Li4AgBr5 (R-3m)

Li4AgBr5 was built from Li4AgCl5 (R-3m; itself made from LiCl by substitution) by replacing Cl by Br.

PBE: plane-wave DFT (VASP), gave the structure
PET-MAD-S 1.6: machine-learned potential, relaxed for itself

Computing times, on virtual CPUs of a shared server
Method | k-points | One run
PBE (VASP) | 8×8×8 | 2.7 min on 4 CPUs
PET-MAD-S 1.6 | n/a | under 1 s on 1 CPU
One run is the wall time to compute the 10-atom cell from scratch, at fixed geometry with those k-points, plus any analysis of its bands, orbitals and charges, which differs between methods.

The formation energy's elemental references include the Br2 molecule.

Trigonal, R-3m (No. 166, hexagonal axes), with a = 3.946 Å, c = 48.620 Å
Li 6c (0, 0, 0.1992), 6c (0, 0, 0.4025)
Br 6c (0, 0, 0.1017), 6c (0, 0, 0.2964), 3b (0, 0, 1/2)
Ag 3a (0, 0, 0)

Li has 6 Br at 2.77 Å; Ag has 6 Br at 2.90 Å.

Property | PBE | PET-MAD-S 1.6
Band gap (eV) | 2.95 | n/a
Formation energy (eV/atom) | −1.362 | −1.580
Volume per atom (Å³) | 21.85 | 21.28
Bulk modulus (GPa) | n/a | 31
Harmonic-mean electron mass (m_e) | 0.435 | n/a
Harmonic-mean hole mass (m_e) | 1.46 | n/a

In PBE the gap is direct; the valence edge is mainly Br p and Ag d.

At 0 K, PET-MAD-S 1.6 finds no imaginary vibration in a supercell of 40 atoms.